Relaxed structures: ZrP2S6

In ZrP2S6, one P atom in 8 was replaced by C, Sn or Pb. All runs used one cell of 36 atoms, in which the atoms and the lattice relaxed.

ZrP2S6 (P42/m), relaxed in r2SCAN (our DFT code):
{"group": "P4_2/m", "cell": {"a": 6.801, "c": 9.548}, "sites": [["P", "4j", 0.0554, 0.3431, 0], ["S", "4j", 0.1595, 0.1807, 0.5], ["S", "8k", 0.207, 0.3067, 0.1791], ["Zr", "2e", 0, 0, 0.25]]}

ZrP2S6 (P42/m), relaxed in PBEsol (our DFT code):
{"group": "P4_2/m", "cell": {"a": 6.752, "c": 9.368}, "sites": [["P", "4j", 0.0581, 0.3432, 0], ["S", "4j", 0.1559, 0.1798, 0.5], ["S", "8k", 0.2097, 0.3076, 0.1837], ["Zr", "2e", 0, 0, 0.25]]}

ZrP2S6 (P42/m), relaxed in r2SCAN+rVV10 (our DFT code):
{"group": "P4_2/m", "cell": {"a": 6.694, "c": 9.523}, "sites": [["P", "4j", 0.0577, 0.343, 0], ["S", "4j", 0.1595, 0.1844, 0.5], ["S", "8k", 0.2134, 0.3084, 0.1789], ["Zr", "2e", 0, 0, 0.25]]}

ZrP2S6 (P42/m), relaxed in LDA (SIESTA):
{"group": "P4_2/m", "cell": {"a": 6.495, "c": 9.348}, "sites": [["P", "4j", 0.0632, 0.3431, 0], ["S", "4j", 0.1553, 0.1905, 0.5], ["S", "8k", 0.2251, 0.3105, 0.183], ["Zr", "2e", 0, 0, 0.25]]}

C substituting for P in ZrP2S6 (P42/m), 1 in 8, relaxed in r2SCAN (our DFT code):
36
Lattice="-6.669 6.5046 0 -6.9306 -6.7696 0 6.7998 0.1325 9.4776" pbc="T T T"
S -7.981 -5.512 0
C -6.539 -4.394 0
P -7.124 -2.617 0
S -12.394 -1.36 0
S -5.561 -1.311 0
S -8.03 0.87 0
P -6.414 2.108 0
P -7.124 4.236 0
S -5.543 -4.677 1.484
S -8.187 -2.302 1.69
S -1.486 -1.974 1.693
S -5.378 1.861 1.705
Zr 0.022 0.085 2.302
Zr -6.83 -0.199 2.359
S -8.899 1.242 3.018
S -2.132 1.38 3.041
S -4.556 5.162 2.977
S -4.706 -1.51 3.097
S 1.082 1.292 4.646
S -7.862 -1.375 4.705
P 2.336 -0.309 4.686
P -9.141 0.204 4.729
P -2.341 0.337 4.748
S -1.062 -1.242 4.772
P -4.464 -0.441 4.791
S -5.718 1.159 4.832
S -2.263 -5.257 6.436
S 2.094 -1.377 6.38
S -4.686 -1.475 6.501
S -2.099 1.375 6.46
Zr -0.03 -0.066 7.118
Zr -6.777 -0.047 7.176
S -1.387 -2.169 7.788
S 1.421 1.994 7.773
S -1.355 4.663 7.785
S -5.412 1.96 7.993

C substituting for P in ZrP2S6 (P42/m), 1 in 8, relaxed in PBEsol (our DFT code):
36
Lattice="-6.6344 6.4693 0 -6.8549 -6.6921 0 6.7447 0.1114 9.2953" pbc="T T T"
S -7.913 -5.447 0
C -6.466 -4.344 0
P -7.069 -2.574 0
S -12.299 -1.266 0
S -5.505 -1.25 0
S -7.954 0.867 0
P -6.339 2.12 0
P -7.096 4.226 0
S -5.496 -4.608 1.5
S -8.127 -2.251 1.699
S -1.495 -1.97 1.701
S -5.302 1.886 1.711
Zr -6.753 -0.165 2.318
Zr 0.012 0.078 2.275
S -8.832 1.268 2.916
S -2.119 1.405 2.945
S -4.543 5.105 2.883
S -4.661 -1.531 2.995
S -7.776 -1.338 4.635
P 2.319 -0.343 4.606
P -9.069 0.243 4.641
S 1.054 1.262 4.593
S -1.031 -1.226 4.661
P -4.426 -0.454 4.69
P -2.324 0.354 4.654
S -5.69 1.151 4.703
S -2.23 -5.175 6.35
S 2.084 -1.42 6.3
S -4.653 -1.475 6.412
S -2.087 1.379 6.379
Zr -0.008 -0.054 6.977
Zr -6.733 -0.034 7.021
S -1.383 -2.14 7.596
S 1.443 1.997 7.584
S -1.385 4.611 7.595
S -5.386 1.972 7.795

C substituting for P in ZrP2S6 (P42/m), 1 in 8, relaxed in r2SCAN+rVV10 (our DFT code):
36
Lattice="-6.5566 6.3958 0 -6.8367 -6.6799 0 6.6967 0.1421 9.4532" pbc="T T T"
S -7.887 -5.443 0
C -6.431 -4.342 0
P -7.026 -2.581 0
S -12.181 -1.361 0
S -5.451 -1.292 0
S -7.931 0.853 0
P -6.298 2.066 0
P -7.019 4.167 0
S -5.429 -4.611 1.483
S -8.102 -2.279 1.683
S -1.507 -1.95 1.686
S -5.251 1.835 1.699
Zr 0.021 0.084 2.301
Zr -6.723 -0.202 2.353
S -8.782 1.248 3.012
S -2.115 1.397 3.037
S -4.467 5.032 2.973
S -4.625 -1.551 3.091
S 1.062 1.292 4.647
S -7.74 -1.392 4.697
P 2.298 -0.323 4.678
P -9.004 0.199 4.718
P -2.308 0.341 4.735
S -1.044 -1.25 4.756
P -4.398 -0.465 4.775
S -5.635 1.15 4.806
S -2.255 -5.141 6.417
S 2.072 -1.409 6.362
S -2.085 1.39 6.441
S -4.607 -1.506 6.48
Zr -0.026 -0.06 7.1
Zr -6.676 -0.058 7.152
S -1.405 -2.137 7.77
S 1.446 1.977 7.755
S -1.367 4.587 7.767
S -5.289 1.927 7.97

C substituting for P in ZrP2S6 (P42/m), 1 in 8, relaxed in LDA (SIESTA):
36
Lattice="-6.3621 6.2096 0 -6.6322 -6.4837 0 6.4971 0.1371 9.2776" pbc="T T T"
S -7.689 -5.299 0
C -6.207 -4.235 0
P -6.833 -2.506 0
S -11.773 -1.279 0
S -5.239 -1.214 0
S -7.731 0.816 0
P -6.071 2.017 0
P -6.838 4.058 0
S -5.222 -4.457 1.501
S -7.927 -2.204 1.685
S -1.536 -1.904 1.694
S -5.009 1.806 1.704
Zr -6.509 -0.181 2.313
Zr 0.02 0.08 2.273
S -8.548 1.272 2.912
S -4.327 4.801 2.891
S -4.481 -1.612 2.992
S -2.061 1.445 2.953
S -7.481 -1.39 4.625
P 2.231 -0.362 4.607
P -8.742 0.222 4.633
P -2.245 0.359 4.645
S 1.003 1.28 4.591
S -0.984 -1.253 4.653
P -4.266 -0.499 4.671
S -5.494 1.143 4.686
S -2.196 -4.902 6.325
S 2.017 -1.475 6.286
S -4.462 -1.546 6.386
S -2.051 1.41 6.365
Zr -6.477 -0.057 7.004
Zr -0.012 -0.044 6.965
S -1.43 -2.067 7.593
S 1.488 1.943 7.574
S -1.401 4.443 7.584
S -5.087 1.89 7.777

Sn substituting for P in ZrP2S6 (P42/m), 1 in 8, relaxed in r2SCAN (our DFT code):
36
Lattice="-7.046 7.3659 0 -6.4717 -6.7968 0 6.7588 -0.2845 9.5797" pbc="T T T"
Sn -6.212 -4.29 0
P -7.177 -1.914 0
S -12.227 -0.577 0
S -5.581 -0.623 0
S -1.372 0.756 0
S -8.04 1.49 0
P -6.452 2.76 0
P -7.29 4.879 0
S -1.28 -2.31 1.714
S -8.222 -1.664 1.712
S -5.401 2.509 1.704
S -4.949 -4.891 1.906
Zr -0.023 -0.064 2.339
Zr -6.743 0.375 2.388
S -4.753 -1.203 3.009
S -2.023 1.463 3.008
S -8.788 1.805 3.149
S -5.019 5.858 3.153
S -5.605 1.487 4.65
S -1.124 -1.186 4.744
P -4.457 -0.186 4.727
P -2.302 0.465 4.736
S -7.883 -0.902 4.835
P -9.061 0.749 4.844
P 2.302 -0.471 4.853
S 1.154 1.203 4.93
S -4.732 -1.223 6.427
S -2.029 1.52 6.431
S -1.736 -5.618 6.572
S 2.005 -1.487 6.571
Zr 0.016 0.091 7.191
Zr -6.782 0.22 7.24
S -5.236 2.19 7.674
S -1.464 -1.949 7.868
S 1.358 2.225 7.875
S -1.567 4.772 7.865

Sn substituting for P in ZrP2S6 (P42/m), 1 in 8, relaxed in PBEsol (our DFT code):
36
Lattice="-6.9772 7.2926 0 -6.4608 -6.7791 0 6.719 -0.2567 9.3668" pbc="T T T"
Sn -6.175 -4.282 0
P -7.18 -1.934 0
S -12.144 -0.595 0
S -5.579 -0.636 0
S -1.342 0.738 0
S -7.999 1.444 0
P -6.397 2.716 0
P -7.223 4.833 0
S -1.27 -2.28 1.728
S -8.228 -1.682 1.715
S -5.361 2.447 1.719
S -4.879 -4.89 1.887
Zr 0.016 -0.056 2.306
Zr -6.742 0.337 2.334
S -4.72 -1.2 2.881
S -2.022 1.438 2.871
S -8.748 1.81 3.052
S -4.943 5.749 3.05
P -4.43 -0.223 4.626
P -2.293 0.477 4.626
S -5.617 1.441 4.605
S -1.092 -1.172 4.667
S -7.811 -0.916 4.7
P 2.289 -0.48 4.74
P -9.012 0.733 4.74
S 1.102 1.184 4.762
S -4.685 -1.286 6.317
S -2.029 1.553 6.314
S -1.763 -5.598 6.496
S 1.999 -1.457 6.485
Zr -0.023 0.08 7.033
Zr -6.703 0.2 7.061
S -5.137 2.146 7.48
S 1.358 2.191 7.648
S -1.528 4.756 7.639
S -1.509 -1.938 7.651

Sn substituting for P in ZrP2S6 (P42/m), 1 in 8, relaxed in r2SCAN+rVV10 (our DFT code):
36
Lattice="-6.9976 7.3004 0 -6.2971 -6.6118 0 6.6473 -0.3443 9.5434" pbc="T T T"
Sn -6.032 -4.14 0
P -7.081 -1.828 0
S -5.473 -0.55 0
S -11.988 -0.416 0
S -1.382 0.741 0
S -7.942 1.517 0
P -6.348 2.779 0
P -7.23 4.859 0
S -1.283 -2.287 1.706
S -8.14 -1.596 1.706
S -5.281 2.546 1.696
S -4.746 -4.708 1.897
Zr -0.012 -0.056 2.335
Zr -6.641 0.426 2.378
S -4.674 -1.175 2.991
S -1.984 1.502 2.994
S -8.644 1.9 3.138
S -5.001 5.753 3.141
S -5.506 1.537 4.643
S -1.119 -1.184 4.728
P -4.388 -0.157 4.708
P -2.258 0.494 4.715
S -7.766 -0.84 4.816
P 2.259 -0.502 4.836
P -8.905 0.838 4.829
S 1.141 1.193 4.9
S -4.651 -1.203 6.402
S -1.996 1.556 6.405
S -1.634 -5.454 6.55
S 1.973 -1.52 6.553
Zr 0.006 0.081 7.166
Zr -6.659 0.289 7.209
S -5.096 2.248 7.646
S -1.492 -1.941 7.838
S 1.366 2.202 7.847
S -1.634 4.669 7.837

Sn substituting for P in ZrP2S6 (P42/m), 1 in 8, relaxed in LDA (SIESTA):
36
Lattice="-6.8246 7.1183 0 -6.0528 -6.3621 0 6.4387 -0.3781 9.3424" pbc="T T T"
Sn -5.747 -3.935 0
P -6.94 -1.742 0
S -5.297 -0.475 0
S -11.548 -0.255 0
S -1.364 0.696 0
S -7.747 1.495 0
P -6.121 2.748 0
P -7.051 4.763 0
S -1.286 -2.223 1.714
S -8.01 -1.519 1.71
S -5.05 2.512 1.704
S -4.426 -4.488 1.894
Zr 0.031 -0.037 2.303
Zr -6.467 0.443 2.327
S -4.52 -1.162 2.861
S -1.936 1.515 2.86
S -8.38 1.996 3.049
S -4.881 5.497 3.049
S -1.067 -1.186 4.649
P -4.257 -0.167 4.605
P -2.184 0.528 4.607
S -5.363 1.558 4.583
S -7.505 -0.808 4.693
P 2.182 -0.545 4.738
P -8.623 0.906 4.735
S 1.076 1.18 4.759
S -4.495 -1.244 6.294
S -1.941 1.618 6.293
S -1.55 -5.225 6.482
S 1.919 -1.54 6.481
Zr -0.028 0.065 7.015
Zr -6.408 0.341 7.04
S -4.812 2.252 7.449
S -1.571 -1.897 7.633
S 1.389 2.134 7.638
S -1.672 4.518 7.629

Pb substituting for P in ZrP2S6 (P42/m), 1 in 8, spin-polarized, relaxed in r2SCAN (our DFT code):
36
Lattice="-7.1653 7.7394 0 -6.3655 -6.9428 0 6.7654 -0.3983 9.4956" pbc="T T T"
Pb -6.457 -4.238 0
P -7.313 -1.594 0
S -12.211 -0.506 0
S -5.631 -0.479 0
S -1.411 0.511 0
S -8.048 1.683 0
P -6.465 2.952 0
P -7.334 5.046 0
S -4.755 -5.289 1.583
S -1.199 -2.507 1.72
S -8.297 -1.453 1.72
S -5.408 2.708 1.707
Zr -0.043 -0.186 2.228
Zr -6.738 0.601 2.417
S -1.965 1.479 2.895
S -4.807 -1.042 2.964
S -5.108 6.195 3.123
S -8.767 2.016 3.171
P -2.28 0.541 4.645
S -1.135 -1.135 4.681
P -4.454 -0.071 4.701
S -5.56 1.633 4.691
S -7.9 -0.737 4.815
P 2.311 -0.469 4.794
S 1.205 1.235 4.804
P -9.046 0.939 4.85
S -2.002 1.617 6.324
S -4.708 -1.146 6.372
S 1.959 -1.441 6.531
S -1.566 -5.862 6.6
Zr 0.027 0.202 7.079
Zr -6.808 0.213 7.267
S -1.531 -1.851 7.776
S 1.357 2.31 7.788
S -1.599 4.834 7.776
S -5.155 2.053 7.912

Pb substituting for P in ZrP2S6 (P42/m), 1 in 8, spin-polarized, relaxed in PBEsol (our DFT code):
36
Lattice="-7.0583 7.5996 0 -6.4239 -6.9595 0 6.7411 -0.3201 9.2853" pbc="T T T"
Pb -6.398 -4.28 0
P -7.315 -1.684 0
S -12.171 -0.621 0
S -5.647 -0.526 0
S -1.349 0.535 0
S -8.027 1.581 0
P -6.422 2.846 0
P -7.255 4.954 0
S -4.702 -5.371 1.555
S -1.207 -2.441 1.736
S -8.304 -1.537 1.727
S -5.388 2.588 1.724
Zr 0.009 -0.158 2.216
Zr -6.77 0.503 2.361
S -4.77 -1.048 2.835
S -1.995 1.421 2.756
S -4.993 6.011 3.032
S -8.757 1.976 3.074
P -2.287 0.546 4.549
S -1.114 -1.125 4.629
P -4.441 -0.138 4.612
S 1.12 1.212 4.597
S -7.855 -0.805 4.656
P 2.3 -0.458 4.673
P -9.028 0.866 4.736
S -5.621 1.532 4.688
S -2.016 1.656 6.212
S -4.676 -1.269 6.253
S -1.678 -5.859 6.53
S 1.971 -1.369 6.451
Zr -0.029 0.183 6.924
Zr -6.732 0.163 7.069
S -1.524 4.838 7.549
S -1.563 -1.857 7.559
S 1.353 2.268 7.561
S -5.02 1.909 7.731

Pb substituting for P in ZrP2S6 (P42/m), 1 in 8, spin-polarized, relaxed in r2SCAN+rVV10 (our DFT code):
36
Lattice="-7.1441 7.6622 0 -6.1674 -6.7076 0 6.6558 -0.4773 9.4507" pbc="T T T"
Pb -6.23 -4.04 0
P -7.213 -1.519 0
S -5.533 -0.387 0
S -11.965 -0.281 0
S -1.405 0.514 0
S -7.966 1.721 0
P -6.374 2.981 0
P -7.288 5.037 0
S -4.521 -5.021 1.601
S -1.191 -2.462 1.711
S -8.215 -1.383 1.712
S -5.303 2.753 1.699
Zr -0.017 -0.159 2.236
Zr -6.653 0.654 2.398
S -4.731 -1.005 2.934
S -1.922 1.529 2.881
S -5.122 6.065 3.114
S -8.629 2.129 3.153
P -2.239 0.576 4.62
S -1.138 -1.131 4.661
P -4.388 -0.037 4.672
S -5.468 1.685 4.688
S -7.794 -0.653 4.79
P 2.268 -0.514 4.779
P -8.895 1.053 4.831
S 1.187 1.208 4.763
S -4.634 -1.12 6.337
S -1.973 1.652 6.298
S 1.924 -1.483 6.517
S -1.433 -5.656 6.57
Zr 0.003 0.176 7.053
Zr -6.672 0.318 7.215
S -1.56 -1.86 7.738
S -1.679 4.723 7.74
S -5.009 2.164 7.85
S 1.353 2.275 7.751

Pb substituting for P in ZrP2S6 (P42/m), 1 in 8, spin-polarized, relaxed in LDA (SIESTA):
36
Lattice="-6.9819 7.4784 0 -5.9287 -6.4551 0 6.4553 -0.5117 9.2373" pbc="T T T"
Pb -5.883 -3.842 0
P -7.069 -1.453 0
S -5.376 -0.296 0
S -11.543 -0.115 0
S -1.374 0.492 0
S -7.798 1.701 0
P -6.163 2.941 0
P -7.115 4.937 0
S -4.154 -4.85 1.595
S -1.189 -2.388 1.716
S -8.089 -1.322 1.717
S -5.092 2.714 1.709
Zr 0.03 -0.124 2.204
Zr -6.507 0.666 2.34
S -1.89 1.535 2.73
S -4.579 -0.962 2.789
S -5.03 5.79 3.033
S -8.376 2.246 3.067
P -2.172 0.621 4.506
S -1.098 -1.123 4.583
P -4.265 -0.039 4.566
S 1.11 1.194 4.59
S -5.345 1.706 4.647
S -7.554 -0.611 4.654
P 2.19 -0.551 4.672
P -8.628 1.132 4.731
S -4.503 -1.177 6.205
S -1.921 1.734 6.17
S 1.876 -1.473 6.449
S -1.363 -5.432 6.507
Zr -0.052 0.154 6.897
Zr -6.426 0.387 7.033
S -1.634 -1.834 7.52
S 1.363 2.202 7.528
S -1.715 4.579 7.521
S -4.68 2.117 7.642
